Relaxed structures: Zr2B

Films of Zr2B with (11-20) faces were cut to different thicknesses. Each has the bulk's composition, and bare surfaces. The in-plane lattice was held at the bulk's, and all atoms relaxed.

The (11-20) surface of Zr2B (R3m), 4.8 Å film, relaxed in r2SCAN:
18
Lattice="11.65 0.0002 0 -0.884 5.4872 0 0 0 16.1719" pbc="T T F"
Zr -0.218 2.484 6.423
Zr 2.836 2.942 6.423
Zr 6.341 0.727 6.63
B 1.616 0.837 6.603
B 1.002 4.589 6.603
Zr 7.927 4.699 6.63
Zr 3.485 0.266 8.086
B 1.443 1.814 8.086
Zr 8.697 2.135 8.086
Zr 5.571 3.291 8.086
B 1.175 3.612 8.086
Zr 10.783 5.16 8.086
Zr 6.341 0.727 9.542
Zr 7.927 4.699 9.542
B 1.616 0.837 9.569
B 1.002 4.589 9.569
Zr -0.218 2.484 9.749
Zr 2.836 2.942 9.749

The (11-20) surface of Zr2B (R3m), 4.8 Å film, relaxed in PBEsol:
18
Lattice="11.5148 0.0001 0 -0.8737 5.4238 0 0 0 16.1719" pbc="T T F"
Zr -0.231 2.447 6.442
Zr 2.819 2.916 6.442
Zr 6.262 0.719 6.648
B 1.597 0.83 6.612
B 0.99 4.533 6.612
Zr 7.84 4.644 6.648
Zr 3.452 0.262 8.086
B 1.428 1.795 8.086
Zr 8.601 2.103 8.086
Zr 5.501 3.26 8.086
B 1.16 3.569 8.086
Zr 10.65 5.101 8.086
Zr 6.262 0.719 9.524
Zr 7.84 4.644 9.524
B 1.597 0.83 9.559
B 0.99 4.533 9.559
Zr -0.231 2.447 9.73
Zr 2.819 2.916 9.73

The (11-20) surface of Zr2B (R3m), 6.3 Å film, relaxed in r2SCAN:
24
Lattice="11.65 0.0002 0 -0.884 5.4872 0 0 0 17.7578" pbc="T T F"
Zr -0.205 2.478 6.4
Zr 2.822 2.948 6.4
B 1.611 0.863 6.59
B 1.007 4.563 6.59
Zr 6.342 0.689 6.653
Zr 7.926 4.737 6.653
Zr 3.452 0.254 8.037
Zr -0.834 5.172 8.037
B 1.452 1.808 8.104
Zr 8.619 2.143 8.09
Zr 5.649 3.282 8.09
B 1.165 3.618 8.104
Zr 6.091 0.539 9.668
B 1.607 0.874 9.654
Zr -0.392 2.428 9.721
Zr 3.01 2.998 9.721
B 1.01 4.552 9.654
Zr 8.177 4.887 9.668
Zr 8.368 1.993 11.105
Zr 5.9 3.433 11.105
B 1.449 1.82 11.168
B 1.169 3.606 11.168
Zr 3.264 0.205 11.358
Zr -0.647 5.221 11.358

The (11-20) surface of Zr2B (R3m), 6.3 Å film, relaxed in PBEsol:
24
Lattice="11.5148 0.0001 0 -0.8737 5.4238 0 0 0 17.7578" pbc="T T F"
Zr -0.219 2.445 6.425
Zr 2.806 2.921 6.426
B 1.592 0.853 6.603
B 0.995 4.513 6.603
Zr 6.254 0.675 6.697
Zr 7.849 4.682 6.697
Zr 3.418 0.251 8.046
Zr 10.683 5.116 8.046
B 1.436 1.79 8.106
Zr 8.524 2.093 8.092
Zr 5.58 3.264 8.093
B 1.151 3.576 8.106
Zr 6.017 0.552 9.665
B 1.588 0.864 9.652
Zr 11.12 2.404 9.712
Zr 2.981 2.963 9.712
B 0.999 4.502 9.652
Zr 8.087 4.805 9.666
Zr 8.286 1.97 11.061
Zr 5.817 3.387 11.061
B 1.432 1.801 11.155
B 1.155 3.565 11.155
Zr 3.243 0.209 11.332
Zr -0.655 5.157 11.333

The (11-20) surface of Zr2B (R3m), 7.9 Å film, relaxed in r2SCAN:
30
Lattice="11.65 0.0002 0 -0.884 5.4872 0 0 0 19.3437" pbc="T T F"
Zr -0.203 2.47 6.397
Zr 2.821 2.955 6.397
B 1.609 0.86 6.578
B 1.008 4.565 6.578
Zr 6.379 0.688 6.676
Zr 7.889 4.739 6.677
Zr 3.463 0.259 8.01
Zr 10.806 5.166 8.01
B 1.453 1.804 8.096
Zr 8.643 2.168 8.105
Zr 5.624 3.26 8.105
B 1.165 3.621 8.096
Zr 6.204 0.559 9.672
B 1.604 0.87 9.672
Zr -0.363 2.429 9.672
Zr 2.981 2.996 9.672
B 1.014 4.555 9.672
Zr 8.063 4.869 9.672
B 1.453 1.804 11.248
Zr 8.643 2.168 11.239
Zr 5.624 3.26 11.239
B 1.165 3.621 11.248
Zr 3.463 0.259 11.334
Zr 10.806 5.166 11.333
Zr 6.379 0.688 12.667
Zr 7.889 4.739 12.667
B 1.609 0.86 12.765
B 1.008 4.565 12.765
Zr -0.203 2.47 12.947
Zr 2.821 2.955 12.946

The (11-20) surface of Zr2B (R3m), 7.9 Å film, relaxed in PBEsol:
30
Lattice="11.5148 0.0001 0 -0.8737 5.4238 0 0 0 19.3437" pbc="T T F"
Zr -0.217 2.435 6.428
Zr 2.804 2.927 6.428
B 1.59 0.85 6.599
B 0.998 4.513 6.599
Zr 6.29 0.676 6.73
Zr 7.812 4.689 6.73
Zr 3.428 0.254 8.025
Zr 10.674 5.108 8.025
B 1.436 1.784 8.105
Zr 8.546 2.131 8.13
Zr 5.556 3.234 8.13
B 1.151 3.578 8.105
Zr 6.119 0.554 9.672
B 1.586 0.86 9.672
Zr -0.361 2.401 9.672
Zr 2.948 2.961 9.672
B 1.002 4.502 9.672
Zr 7.983 4.81 9.672
B 1.436 1.784 11.239
Zr 8.546 2.131 11.213
Zr 5.556 3.234 11.214
B 1.151 3.578 11.239
Zr 3.428 0.254 11.319
Zr 10.674 5.108 11.319
Zr 6.29 0.676 12.614
Zr 7.812 4.689 12.613
B 1.59 0.85 12.745
B 0.998 4.513 12.745
Zr -0.217 2.435 12.916
Zr 2.804 2.927 12.916

The (11-20) surface of Zr2B (R3m), 9.5 Å film, relaxed in r2SCAN:
36
Lattice="11.65 0.0002 0 -0.884 5.4872 0 0 0 20.9297" pbc="T T F"
Zr -0.239 2.624 6.405
Zr 2.813 3.108 6.416
Zr 6.371 0.411 6.615
B 1.58 1.022 6.583
Zr 8.005 4.411 6.602
B 0.992 4.732 6.566
Zr 3.437 0.427 8.014
Zr 8.703 1.72 8.023
Zr 10.761 5.353 8.007
B 1.424 1.98 8.093
Zr 5.732 2.963 8.055
B 1.132 3.789 8.092
Zr 6.243 0.299 9.639
B 1.57 1.071 9.664
Zr -0.425 2.635 9.655
Zr 2.973 3.176 9.655
Zr 8.109 4.381 9.653
B 0.979 4.731 9.663
Zr 3.415 0.433 11.275
Zr 8.551 1.637 11.276
B 1.421 1.988 11.267
Zr 5.801 3.043 11.291
B 1.128 3.815 11.266
Zr -0.867 5.378 11.274
B 1.574 1.046 12.838
B 0.982 4.723 12.836
Zr 6.174 0.22 12.874
Zr 11.203 2.61 12.923
Zr 2.995 3.171 12.915
Zr 8.261 4.464 12.906
Zr 8.447 1.668 14.327
Zr 5.929 3.154 14.315
B 1.138 3.766 14.347
B 1.434 1.988 14.364
Zr 3.255 0.364 14.514
Zr -0.681 5.367 14.525

The (11-20) surface of Zr2B (R3m), 9.5 Å film, relaxed in PBEsol:
36
Lattice="11.5148 0.0001 0 -0.8737 5.4238 0 0 0 20.9297" pbc="T T F"
Zr -0.243 2.546 6.443
Zr 2.791 3.027 6.442
B 1.567 0.957 6.607
B 0.983 4.629 6.597
Zr 6.308 0.475 6.717
Zr 7.894 4.465 6.685
Zr 3.412 0.368 8.034
Zr 10.641 5.238 8.033
Zr 8.59 1.829 8.072
B 1.416 1.905 8.106
Zr 5.629 3.036 8.089
B 1.129 3.693 8.107
Zr 6.145 0.392 9.68
B 1.563 0.999 9.669
Zr -0.406 2.538 9.663
Zr 2.948 3.083 9.66
Zr 8.001 4.466 9.672
B 0.979 4.621 9.669
Zr 5.708 3.104 11.25
Zr 3.385 0.371 11.269
Zr 8.438 1.754 11.258
B 1.416 1.909 11.26
B 1.127 3.711 11.26
Zr -0.843 5.25 11.267
Zr 6.065 0.324 12.841
B 1.565 0.982 12.823
B 0.979 4.617 12.823
Zr 11.078 2.526 12.897
Zr 2.975 3.08 12.896
Zr 8.153 4.541 12.857
Zr 8.331 1.753 14.244
Zr 5.872 3.187 14.212
B 1.42 1.917 14.333
B 1.13 3.669 14.322
Zr 3.227 0.315 14.488
Zr -0.68 5.258 14.487
